Cs2KWBrCl5 (I4mm)

Cs2KWBrCl5 was modelled from Cs2KMoF6 (Fm-3m) by replacing F by Br, then replacing 83.3% of the Br by Cl in an ordered pattern, then replacing Mo by W.

VASP relaxed the cell in r2SCAN, with PBE PAW potentials (Cl, K_sv, Br, Cs_sv, W_sv), a 450 eV cutoff, Gaussian smearing of 0.1 eV. A copy was also relaxed with PBEsol (VASP), the machine-learned potential SevenNet-l3i5 and BEEF-vdW (VASP).

Computing times, on virtual CPUs of a shared Intel Xeon server
Method | k-points | One run
r2SCAN (VASP) | 5×5×5 | not given
r2SCAN (GPAW) | 5×5×5 | 6.8 min on 8 CPUs
PBEsol (VASP) | 5×5×5 | not given
BEEF-vdW (VASP) | 5×5×5 | not given
LAK (VASP) | 5×5×5 | not given
SevenNet-l3i5 | n/a | under 1 s on 1 CPU
One run is the wall time to compute the 10-atom cell from scratch, at fixed geometry with those k-points, plus any analysis of its bands, orbitals and charges, which differs between methods.

The formation energy's elemental references include the Br2 molecule. BEEF-vdW is a GGA with nonlocal correlation for dispersion forces, fitted with surface chemistry in mind. The density of states is a broadened average over interpolated bands, and can be 20% or more from the value at the Fermi level itself.

Property | Method and value
Formation energy (eV/atom) | r2SCAN gives −1.566, PBEsol gives −1.389, SevenNet-l3i5 gives −1.500
Volume per atom (Å³) | r2SCAN gives 31.79, PBEsol gives 30.80, SevenNet-l3i5 gives 34.05, BEEF-vdW gives 34.25
Bulk modulus (GPa) | SevenNet-l3i5 gives 15
Density of states at E_F (states/eV per atom) | r2SCAN gives 1.38, PBEsol gives 1.30, BEEF-vdW gives 1.50

It has no band gap in r2SCAN, and the states at the Fermi level are mainly W d. The hybrid HSE06 in the program VASP has no result, as it failed a test of convergence.

At 0 K, SevenNet-l3i5 finds a vibration that is very soft or unstable.

data_Cs2KWBrCl5
_symmetry_space_group_name_H-M 'I4mm'
_symmetry_Int_Tables_number 107
_cell_length_a 7.594
_cell_length_b 7.594
_cell_length_c 11.026
_cell_angle_alpha 90
_cell_angle_beta 90
_cell_angle_gamma 90
loop_
_atom_site_label
_atom_site_fract_x
_atom_site_fract_y
_atom_site_fract_z
Cl1 0.2754 0.2754 0.0038
Br1 0 0 0.2703
Cl2 0 0 0.7235
K1 0 0 0.9901
W1 0 0 0.5035
Cs1 0 0.5 0.2486